Relaxed structures: GaIn3N4

In GaIn3N4, a fraction x of the In atoms was replaced by Sc. Every composition used one cell of 16 atoms with 6 of these sites, and the atoms and the lattice relaxed.

GaScIn2N4 (P1), relaxed in PBE (VASP):
16
Lattice="6.3446 1.744 -0.003 3.4709 -1.7226 5.3122 -0.0132 -6.9273 -0.0032" pbc="T T T"
Sc 2.906 -5.19 0.409
In 2.936 -1.714 0.413
In 5.913 -3.46 0.907
In 5.909 0.011 0.903
N 4.724 -5.184 1.377
N 4.8 -1.725 1.492
N 1.468 -5.19 2.031
N 1.438 -1.722 2.056
Ga 7.842 -5.164 3.14
Ga 7.827 -1.724 3.147
In 4.379 -5.19 3.494
Sc 4.38 -1.734 3.51
N 3.267 -6.959 4.056
N 3.258 -3.427 4.055
N 6.301 -1.669 4.443
N 6.358 -5.217 4.466

GaSc2InN4 (P1), relaxed in PBE (VASP):
16
Lattice="6.1821 1.7301 -0.0782 3.3261 -1.7369 5.2582 0.0026 -6.9301 0.004" pbc="T T T"
Sc 2.825 -1.723 0.35
In 2.818 -5.202 0.356
Sc 5.713 -3.464 0.819
In 5.764 -0.014 0.853
N 4.704 -5.166 1.416
N 4.628 -1.776 1.36
N 1.355 -5.196 2.032
N 1.487 -1.736 2.047
Ga 7.62 -5.194 3.059
Ga 7.615 -1.742 3.057
Sc 4.201 -5.213 3.426
Sc 4.173 -1.728 3.396
N 3.215 -3.473 4.039
N 3.195 -6.933 4.076
N 6.096 -1.777 4.337
N 6.113 -5.153 4.361
